Relaxed structures: MgScPt4Si2

One point defect at a time was put into MgScPt4Si2: Si vacancy (6-fold site); Pt-on-Si antisite (6-fold site); Si vacancy (9-fold site). The perfect cell has 24 atoms. Its lattice was held, and the atoms relaxed.

MgScPt4Si2 (Amm2), relaxed in r2SCAN+D3(BJ)-ATM:
{"group": "Amm2", "cell": {"a": 6.988, "b": 3.532, "c": 10.085}, "sites": [["Mg", "2b", 0.5, 0, 0.9206], ["Pt", "4c", 0.2033, 0, 0.3188], ["Pt", "4c", 0.2973, 0, 0.593], ["Sc", "2a", 0, 0, 0.9998], ["Si", "2a", 0, 0, 0.7205], ["Si", "2b", 0.5, 0, 0.1943]]}

A neutral Si vacancy (6-fold site) in MgScPt4Si2 (Amm2), 24-atom cell, relaxed in r2SCAN:
{"group": "Amm2", "cell": {"a": 7.003, "b": 10.642, "c": 10.109}, "sites": [["Mg", "2a", 0, 0, 0.1026], ["Mg", "4d", 0, 0.1614, 0.567], ["Pt", "4c", 0.2004, 0, 0.3812], ["Pt", "4c", 0.2936, 0, 0.6623], ["Pt", "8f", 0.2062, 0.1473, 0.9162], ["Pt", "8f", 0.2943, 0.1994, 0.1851], ["Sc", "2b", 0.5, 0, 0.075], ["Sc", "4e", 0.5, 0.1589, 0.4787], ["Si", "2a", 0, 0, 0.797], ["Si", "4d", 0, 0.1829, 0.3056], ["Si", "4e", 0.5, 0.1458, 0.7884]]}

A neutral Si vacancy (6-fold site) in MgScPt4Si2 (Amm2), 24-atom cell, relaxed in PBEsol:
{"group": "Amm2", "cell": {"a": 6.992, "b": 10.593, "c": 10.033}, "sites": [["Mg", "2a", 0, 0, 0.107], ["Mg", "4d", 0, 0.1601, 0.5659], ["Pt", "4c", 0.201, 0, 0.3736], ["Pt", "4c", 0.2937, 0, 0.658], ["Pt", "8f", 0.2067, 0.1446, 0.9191], ["Pt", "8f", 0.2955, 0.2039, 0.1863], ["Sc", "2b", 0.5, 0, 0.0847], ["Sc", "4e", 0.5, 0.1587, 0.4739], ["Si", "2a", 0, 0, 0.7956], ["Si", "4d", 0, 0.187, 0.3061], ["Si", "4e", 0.5, 0.1407, 0.7912]]}

A neutral Si vacancy (6-fold site) in MgScPt4Si2 (Amm2), 24-atom cell, relaxed in r2SCAN+D3(BJ)-ATM:
{"group": "Amm2", "cell": {"a": 6.988, "b": 10.596, "c": 10.085}, "sites": [["Mg", "2a", 0, 0, 0.1041], ["Mg", "4d", 0, 0.1611, 0.5663], ["Pt", "4c", 0.2008, 0, 0.3791], ["Pt", "4c", 0.2933, 0, 0.6609], ["Pt", "8f", 0.2062, 0.1463, 0.9172], ["Pt", "8f", 0.2944, 0.2009, 0.1854], ["Sc", "2b", 0.5, 0, 0.0776], ["Sc", "4e", 0.5, 0.1589, 0.4776], ["Si", "2a", 0, 0, 0.7961], ["Si", "4d", 0, 0.1841, 0.3057], ["Si", "4e", 0.5, 0.1443, 0.7894]]}

A neutral Pt-on-Si antisite (6-fold site) in MgScPt4Si2 (Amm2), 24-atom cell, relaxed in r2SCAN:
{"group": "Amm2", "cell": {"a": 7.003, "b": 10.642, "c": 10.109}, "sites": [["Mg", "2b", 0.5, 0, 0.083], ["Mg", "4e", 0.5, 0.1654, 0.5783], ["Pt", "2a", 0, 0, 0.2841], ["Pt", "4c", 0.2035, 0, 0.6827], ["Pt", "4c", 0.3132, 0, 0.4156], ["Pt", "8f", 0.2131, 0.1865, 0.1734], ["Pt", "8f", 0.2972, 0.1655, 0.9065], ["Sc", "2a", 0, 0, 0.0203], ["Sc", "4d", 0, 0.1611, 0.4935], ["Si", "2b", 0.5, 0, 0.8072], ["Si", "4d", 0, 0.1634, 0.7817], ["Si", "4e", 0.5, 0.168, 0.3028]]}

A neutral Pt-on-Si antisite (6-fold site) in MgScPt4Si2 (Amm2), 24-atom cell, relaxed in PBEsol:
{"group": "Amm2", "cell": {"a": 6.992, "b": 10.593, "c": 10.033}, "sites": [["Mg", "2b", 0.5, 0, 0.0852], ["Mg", "4e", 0.5, 0.1647, 0.5797], ["Pt", "2a", 0, 0, 0.2819], ["Pt", "4c", 0.2034, 0, 0.6817], ["Pt", "4c", 0.3124, 0, 0.4146], ["Pt", "8f", 0.2123, 0.1861, 0.1736], ["Pt", "8f", 0.2974, 0.1652, 0.9071], ["Sc", "2a", 0, 0, 0.0187], ["Sc", "4d", 0, 0.1607, 0.4923], ["Si", "2b", 0.5, 0, 0.8076], ["Si", "4d", 0, 0.1632, 0.7819], ["Si", "4e", 0.5, 0.1684, 0.3035]]}

A neutral Pt-on-Si antisite (6-fold site) in MgScPt4Si2 (Amm2), 24-atom cell, relaxed in r2SCAN+D3(BJ)-ATM:
{"group": "Amm2", "cell": {"a": 6.988, "b": 10.596, "c": 10.085}, "sites": [["Mg", "2b", 0.5, 0, 0.0831], ["Mg", "4e", 0.5, 0.1653, 0.5784], ["Pt", "2a", 0, 0, 0.2838], ["Pt", "4c", 0.2037, 0, 0.6824], ["Pt", "4c", 0.313, 0, 0.4157], ["Pt", "8f", 0.2133, 0.1865, 0.1733], ["Pt", "8f", 0.2973, 0.1655, 0.9067], ["Sc", "2a", 0, 0, 0.0199], ["Sc", "4d", 0, 0.1611, 0.4935], ["Si", "2b", 0.5, 0, 0.8071], ["Si", "4d", 0, 0.1635, 0.7819], ["Si", "4e", 0.5, 0.1679, 0.3027]]}

A neutral Si vacancy (9-fold site) in MgScPt4Si2 (Amm2), 24-atom cell, relaxed in r2SCAN:
{"group": "Amm2", "cell": {"a": 7.003, "b": 10.642, "c": 10.109}, "sites": [["Mg", "2b", 0.5, 0, 0.0477], ["Mg", "4e", 0.5, 0.1541, 0.5935], ["Pt", "4c", 0.1991, 0, 0.6827], ["Pt", "4c", 0.2958, 0, 0.4078], ["Pt", "8f", 0.2047, 0.1659, 0.1793], ["Pt", "8f", 0.2924, 0.1805, 0.9091], ["Sc", "2a", 0, 0, 0.9946], ["Sc", "4d", 0, 0.164, 0.5042], ["Si", "2a", 0, 0, 0.2769], ["Si", "4d", 0, 0.1672, 0.7802], ["Si", "4e", 0.5, 0.1648, 0.3037]]}

A neutral Si vacancy (9-fold site) in MgScPt4Si2 (Amm2), 24-atom cell, relaxed in PBEsol:
{"group": "Amm2", "cell": {"a": 6.992, "b": 10.593, "c": 10.033}, "sites": [["Mg", "2b", 0.5, 0, 0.0472], ["Mg", "4e", 0.5, 0.1544, 0.5973], ["Pt", "4c", 0.199, 0, 0.6849], ["Pt", "4c", 0.2954, 0, 0.4101], ["Pt", "8f", 0.2046, 0.164, 0.1779], ["Pt", "8f", 0.2937, 0.1805, 0.9077], ["Sc", "2a", 0, 0, 0.9916], ["Sc", "4d", 0, 0.1645, 0.5034], ["Si", "2a", 0, 0, 0.2774], ["Si", "4d", 0, 0.1687, 0.7793], ["Si", "4e", 0.5, 0.1626, 0.304]]}

A neutral Si vacancy (9-fold site) in MgScPt4Si2 (Amm2), 24-atom cell, relaxed in r2SCAN+D3(BJ)-ATM:
{"group": "Amm2", "cell": {"a": 6.988, "b": 10.596, "c": 10.085}, "sites": [["Mg", "2b", 0.5, 0, 0.0491], ["Mg", "4e", 0.5, 0.1545, 0.5936], ["Pt", "4c", 0.1997, 0, 0.6826], ["Pt", "4c", 0.2959, 0, 0.4082], ["Pt", "8f", 0.2049, 0.1658, 0.179], ["Pt", "8f", 0.2929, 0.1796, 0.9089], ["Sc", "2a", 0, 0, 0.9946], ["Sc", "4d", 0, 0.1643, 0.5039], ["Si", "2a", 0, 0, 0.2772], ["Si", "4d", 0, 0.167, 0.7801], ["Si", "4e", 0.5, 0.165, 0.3038]]}
